Crystal record: Zn2Al3MnS8 (R-3m)

Zn2Al3MnS8 was derived from Mg2In3MnS8 (R-3m) by replacing Mg by Zn, then replacing In by Al.

We optimised the atoms and lattice with plane-wave r2SCAN in VASP, keeping the symmetry. We then ran BLYP (VASP) on the result. For comparison we relaxed it with PBEsol (GPAW) and the machine-learned potential PET-OMat-S.

Computing times, on virtual CPUs of a shared Intel Xeon server
Method | k-points | One run
r2SCAN (VASP) | 5×5×5 | not given
r2SCAN (GPAW) | 5×5×5 | 36 min on 8 CPUs
PBEsol (GPAW) | 5×5×5 | 23 min on 6 CPUs
BLYP (VASP) | 5×5×5 | not given
OFR2 (VASP) | 5×5×5 | not given
HSE06 (VASP) | 3×3×3 | not given
PET-OMat-S | n/a | under 1 s on 1 CPU
PBEsol+DMFT (w2dynamics) | 6×6×6 | not given
One run is the wall time to compute the 14-atom cell from scratch, at fixed geometry with those k-points, plus any analysis of its bands, orbitals and charges, which differs between methods. DMFT's k-points and times are for primitive cells, which can have fewer atoms, and one run covers its bands and all the iterations of its loop.

r2SCAN tends to overstate a metal's moments. The formation energy's elemental references include antiferromagnetic fcc Mn and the S8 molecule. The density of states is a broadened average over interpolated bands, and can be 20% or more from the value at the Fermi level itself. The spins were started parallel, and another order may lie lower.

Property | r2SCAN | PBEsol | PET-OMat-S | BLYP
Formation energy (eV/atom) | −1.134 | −0.962 | −0.924 | n/a
Spin moment per atom (μB) | 0.29 | 0.15 | n/a | 0.28
Volume per atom (Å³) | 18.02 | 17.36 | 18.18 | n/a
Bulk modulus (GPa) | n/a | n/a | 79 | n/a
Density of states within 0.4 eV of E_F (states/eV per atom) | 0.13 | 0.24 | n/a | 0.23

It has no band gap in r2SCAN, and the states at the Fermi level are mainly S p and Mn d. Dynamical mean-field theory (PBEsol+DMFT in w2dynamics; U = 6 eV and J = 0.76 eV on Mn d; a static U of 3 eV on S p) describes the paramagnet at 600 K. Such results depend on U and J, and some true Mott insulators stay metals. The paramagnet is a bad metal with frozen moments, and no quasiparticles at the Fermi level. It has unscreened d moments of up to 3.9 μB.

At 0 K, PET-OMat-S finds no imaginary vibration at the zone centre.

The crystal is trigonal (R-3m). Its primitive cell in extended XYZ format, in Å:
14
Lattice="3.5478 2.0483 5.7858 -3.5478 2.0483 5.7858 0 -4.0966 5.7858" pbc="T T T"
Zn 0 0 6.518
Zn 0 0 10.839
S 0 0 4.182
S 0 0 13.176
S -1.894 1.093 7.313
S 1.894 -1.093 10.044
S 0 -2.187 7.313
S 0 2.187 10.044
S 1.894 1.093 7.313
S -1.894 -1.093 10.044
Mn 0 0 0
Al 0 -2.048 2.893
Al 1.774 1.024 2.893
Al -1.774 1.024 2.893